Relaxed structures: Ca2PI

In Ca2PI, every Ca atom was replaced by Mg or Ba. Each began in the structure of Ca2PI, and the atoms and the lattice relaxed within its symmetry.

Ca2PI (R3m), relaxed in PBEsol (VASP):
{"group": "R3m", "cell": {"a": 4.211, "c": 22.693}, "sites": [["Ca", "3a", 0, 0, 0.7916], ["Ca", "3a", 0, 0, 0.999], ["I", "3a", 0, 0, 0.2248], ["P", "3a", 0, 0, 0.3957]]}

Mg2PI (R3m), unstable to distortion according to a learned potential, relaxed in r2SCAN (VASP):
{"group": "R3m", "cell": {"a": 4.006, "c": 22.028}, "sites": [["I", "3a", 0, 0, 0.7882], ["Mg", "3a", 0, 0, 0.2106], ["Mg", "3a", 0, 0, 0.9841], ["P", "3a", 0, 0, 0.6058]]}

Mg2PI (R3m), unstable to distortion according to a learned potential, relaxed in PBEsol (VASP):
{"group": "R3m", "cell": {"a": 3.966, "c": 21.36}, "sites": [["I", "3a", 0, 0, 0.7826], ["Mg", "3a", 0, 0, 0.2113], ["Mg", "3a", 0, 0, 0.99], ["P", "3a", 0, 0, 0.6049]]}

Ba2PI (R3m), relaxed in PBEsol (VASP):
{"group": "R3m", "cell": {"a": 4.614, "c": 25.161}, "sites": [["Ba", "3a", 0, 0, 0.0053], ["Ba", "3a", 0, 0, 0.2053], ["I", "3a", 0, 0, 0.7731], ["P", "3a", 0, 0, 0.605]]}
